Relaxed structures: CaF2

One point defect at a time was put into CaF2: F vacancy; Ca vacancy; F interstitial. The perfect cell has 24 atoms. Its lattice was held, and the atoms relaxed.

A neutral F vacancy in CaF2 (Fm-3m), 24-atom cell, spin-polarized, relaxed in PBEsol (VASP):
{"group": "F-43m", "cell": {"a": 10.853}, "sites": [["Ca", "16e", 0.1242, 0.1242, 0.6242], ["Ca", "16e", 0.1246, 0.1246, 0.1246], ["F", "4a", 0, 0, 0], ["F", "4b", 0, 0, 0.5], ["F", "4c", 0.25, 0.25, 0.25], ["F", "24f", 0, 0, 0.2502], ["F", "24g", 0.0018, 0.25, 0.75]]}

A neutral Ca vacancy in CaF2 (Fm-3m), 24-atom cell, spin-polarized, relaxed in PBEsol (VASP):
{"group": "Fm-3m", "cell": {"a": 10.853}, "sites": [["Ca", "4b", 0, 0, 0.5], ["Ca", "24d", 0, 0.25, 0.25], ["F", "32f", 0.1234, 0.1234, 0.3766], ["F", "32f", 0.133, 0.133, 0.133]]}

A neutral F interstitial in CaF2 (Fm-3m), 24-atom cell, spin-polarized, relaxed in PBEsol (VASP):
{"group": "Fm-3m", "cell": {"a": 10.853}, "sites": [["Ca", "8c", 0.25, 0.25, 0.25], ["Ca", "24e", 0, 0, 0.2522], ["F", "4b", 0, 0, 0.5], ["F", "32f", 0.1241, 0.1241, 0.1241], ["F", "32f", 0.1294, 0.1294, 0.3706]]}
